Relaxed structures: LaYO3

The crystal structure of LaYO3 was changed from Pnma to Imma or P21/m. The composition was held, and the atoms and the lattice relaxed within each structure's symmetry.

LaYO3 (Imma), relaxed in r2SCAN+rVV10:
{"group": "Imma", "cell": {"a": 5.983, "b": 8.631, "c": 5.935}, "sites": [["La", "4e", 0, 0.25, 0.4708], ["O", "4e", 0, 0.25, 0.8615], ["O", "8g", 0.25, 0.0806, 0.25], ["Y", "4a", 0, 0, 0]]}

LaYO3 (P21/m), relaxed in r2SCAN:
{"group": "P2_1/m", "cell": {"a": 5.818, "b": 3.965, "c": 8.256, "beta": 100.85}, "sites": [["La", "2e", 0.2248, 0.75, 0.3927], ["O", "2e", 0.0651, 0.75, 0.6588], ["O", "2e", 0.4341, 0.75, 0.1156], ["O", "2e", 0.4468, 0.25, 0.3817], ["Y", "2e", 0.3945, 0.75, 0.833]]}

LaYO3 (P21/m), relaxed in PBEsol:
{"group": "P2_1/m", "cell": {"a": 5.764, "b": 3.934, "c": 8.182, "beta": 100.57}, "sites": [["La", "2e", 0.225, 0.75, 0.3928], ["O", "2e", 0.0631, 0.75, 0.6578], ["O", "2e", 0.4341, 0.75, 0.1166], ["O", "2e", 0.4478, 0.25, 0.3824], ["Y", "2e", 0.3925, 0.75, 0.833]]}

LaYO3 (P21/m), relaxed in r2SCAN+rVV10:
{"group": "P2_1/m", "cell": {"a": 5.792, "b": 3.956, "c": 8.211, "beta": 100.44}, "sites": [["La", "2e", 0.2253, 0.75, 0.3915], ["O", "2e", 0.0625, 0.75, 0.6599], ["O", "2e", 0.434, 0.75, 0.1168], ["O", "2e", 0.4488, 0.25, 0.3822], ["Y", "2e", 0.3917, 0.75, 0.8333]]}
